Pb2Sn6Se5S3 (Cm)

This crystal was built from PbSn3S4 (Pm) by replacing 62.5% of the S by Se in an ordered pattern.

We optimised the atoms and lattice with plane-wave r2SCAN+rVV10 in VASP, keeping the symmetry. We then ran the hybrid HSE06 (VASP) and GLLB-SC (GPAW) on the result.

Computing times, on virtual CPUs of a shared Intel Xeon server
Method | k-points | One run
r2SCAN+rVV10 (VASP) | 4×4×3 | not given
GLLB-SC (GPAW) | 4×4×3 | 2.5 min on 4 CPUs
r2SCANh (VASP) | 2×2×2 | not given
HSE06 (VASP) | 2×2×2 | not given
One run is the wall time to compute the 16-atom cell from scratch, at fixed geometry with those k-points, plus any analysis of its bands, orbitals and charges, which differs between methods.

Spin-orbit coupling is left out of the properties listed below, though the crystal holds Pb. The formation energy's elemental references include the S8 molecule.

data_Pb2Sn6Se5S3
_symmetry_space_group_name_H-M 'Cm'
_symmetry_Int_Tables_number 8
_cell_length_a 12.653
_cell_length_b 8.347
_cell_length_c 8.633
_cell_angle_alpha 90
_cell_angle_beta 111.96
_cell_angle_gamma 90
loop_
_atom_site_label
_atom_site_fract_x
_atom_site_fract_y
_atom_site_fract_z
S1 0.2317 0 0.6399
S2 0.7328 0 0.6364
Se1 0.7431 0 0.1514
S3 0.2338 0 0.1358
Se2 0.0312 0.249 0.2893
Se3 0.03 0.2509 0.7777
Sn1 0.0094 0 0.5135
Sn2 0.5096 0 0.5161
Sn3 0.2563 0.2409 0.9481
Sn4 0.2609 0.2511 0.4541
Pb1 0.9986 0 0.0122
Pb2 0.4999 0 0.011

Its r2SCAN+rVV10 energy of mixing from PbSn3S4 and PbSn3Se4 in the Pm structure is +7 meV/atom.

Property | r2SCAN+rVV10 | HSE06 | GLLB-SC
Band gap (eV) | 0.64 | 0.89 | 1.03
Formation energy (eV/atom) | −0.529 | n/a | n/a
Volume per atom (Å³) | 26.43 | n/a | n/a
Harmonic-mean electron mass (m_e) | 0.198 | n/a | 0.212
Harmonic-mean hole mass (m_e) | 0.19 | n/a | 0.21

In r2SCAN+rVV10 the gap is indirect; the valence edge is mainly Sn s and Se p; the conduction edge is mainly Sn p and Pb p.